Relaxed structures: Mg2Pb2SbPAs2

In Mg2Pb2SbPAs2, every Mg atom was replaced by Ca, Zn or Cd. Each began in the structure of Mg2Pb2SbPAs2, and the atoms and the lattice relaxed within its symmetry.

Mg2Pb2SbPAs2 (P1), relaxed in r2SCAN (VASP):
16
Lattice="0.0004 -6.2319 0.0073 -6.2013 0 0.0258 -0.0035 -0.0388 -12.4374" pbc="T T T"
Pb -3.866 -2.401 -12.413
P -5.395 -4.002 -10.952
As -2.215 -0.825 -10.947
Mg -0.796 -2.564 -9.591
Pb -3.831 -5.495 -9.402
As -2.319 -3.822 -7.859
Sb -5.496 -0.972 -7.817
Pb -0.875 -5.449 -6.201
Mg -3.959 -2.655 -6.205
Sb -2.656 -0.798 -4.592
As -5.451 -3.99 -4.529
Pb -0.844 -2.385 -3.021
Mg -3.987 -5.337 -2.802
P -2.326 -3.945 -1.451
As -5.49 -0.778 -1.449
Mg -0.772 -5.394 0.002

Ca2Pb2SbPAs2 (P1), relaxed in PBEsol (VASP):
16
Lattice="0.0164 -7.1867 0.001 -6.8973 0.0163 0.0228 0.0267 -0.0664 -9.6947" pbc="T T T"
As -2.932 -0.715 -9.272
Ca -0.695 -6.223 -8.682
Ca -0.99 -2.733 -8.425
P -5.579 -4.367 -7.919
Pb -4.106 -6.547 -7.25
As -2.235 -4.732 -6.44
Sb -6.357 -0.865 -6.163
Ca -4.581 -3.329 -5.42
Pb -0.801 -6.109 -4.602
Sb -2.823 -1.003 -4.065
As -6.08 -4.499 -3.117
Pb -1.063 -2.655 -2.442
Ca -4.22 -6.409 -1.782
P -2.345 -4.363 -0.873
As -6.331 -1.16 -0.829
Pb -4.411 -2.93 -0.083

Zn2Pb2SbPAs2 (P1), relaxed in PBEsol (VASP):
16
Lattice="0.0014 -5.9796 -0.0022 -5.9575 0.0011 0.0112 -0.0325 -0.0561 -12.1205" pbc="T T T"
P -5.412 -3.871 -10.683
As -2.064 -0.798 -10.674
Zn -0.82 -2.462 -9.385
Pb -3.755 -5.292 -9.14
As -2.241 -3.549 -7.669
Sb -5.341 -1.152 -7.621
Pb -0.809 -5.22 -6.051
Zn -3.763 -2.504 -6.062
Sb -2.661 -0.76 -4.48
As -5.007 -3.859 -4.443
Pb -0.768 -2.309 -2.986
Zn -3.767 -5.156 -2.722
P -2.235 -3.915 -1.433
As -5.307 -0.571 -1.426
Zn -0.792 -5.153 -0.001
Pb -3.753 -2.269 0.007

Cd2Pb2SbPAs2 (P1), relaxed in PBEsol (VASP):
16
Lattice="0.0006 -6.2425 0.0026 -6.2019 0.0002 0.0198 -0.0162 -0.0482 -12.4547" pbc="T T T"
Pb -3.887 -2.416 -12.437
P -5.397 -4.034 -10.971
As -2.24 -0.835 -10.963
Cd -0.777 -2.576 -9.625
Pb -3.845 -5.521 -9.4
As -2.333 -3.833 -7.874
Sb -5.535 -0.978 -7.829
Pb -0.889 -5.447 -6.214
Cd -3.981 -2.624 -6.222
Sb -2.647 -0.805 -4.605
As -5.438 -4.026 -4.546
Pb -0.831 -2.402 -3.053
Cd -3.953 -5.381 -2.792
P -2.329 -3.934 -1.47
As -5.515 -0.789 -1.451
Cd -0.788 -5.372 0

Cd2Pb2SbPAs2 (P1), held on the lattice of Mg2Pb2SbPAs2, relaxed in r2SCAN (VASP):
16
Lattice="0.0004 -6.2305 0.0075 -6.2022 0 0.026 -0.0032 -0.0384 -12.4388" pbc="T T T"
Pb -3.876 -2.4 -12.415
P -5.371 -4.014 -10.949
As -2.246 -0.823 -10.946
Cd -0.773 -2.562 -9.61
Pb -3.835 -5.503 -9.38
As -2.326 -3.832 -7.858
Sb -5.522 -0.959 -7.815
Pb -0.88 -5.433 -6.204
Cd -3.975 -2.617 -6.205
Sb -2.622 -0.801 -4.595
As -5.45 -4.012 -4.531
Pb -0.825 -2.395 -3.043
Cd -3.954 -5.37 -2.785
P -2.328 -3.911 -1.462
As -5.51 -0.798 -1.442
Cd -0.79 -5.367 0.005

Cd2Pb2SbPAs2 (P1), held on the lattice of Mg2Pb2SbPAs2, relaxed in PBEsol (VASP):
16
Lattice="0.0011 -6.2214 0.0055 -6.1712 0.0008 0.035 0.0151 -0.0423 -12.4053" pbc="T T T"
Pb -3.833 -2.399 -12.376
P -5.329 -4.019 -10.915
As -2.193 -0.822 -10.909
Cd -0.739 -2.572 -9.595
Pb -3.795 -5.503 -9.341
As -2.294 -3.806 -7.838
Sb -5.493 -0.969 -7.782
Pb -0.875 -5.428 -6.182
Cd -3.951 -2.625 -6.19
Sb -2.641 -0.793 -4.585
As -5.399 -4.013 -4.508
Pb -0.825 -2.389 -3.05
Cd -3.93 -5.364 -2.754
P -2.309 -3.911 -1.459
As -5.491 -0.785 -1.428
Cd -0.785 -5.351 0.003
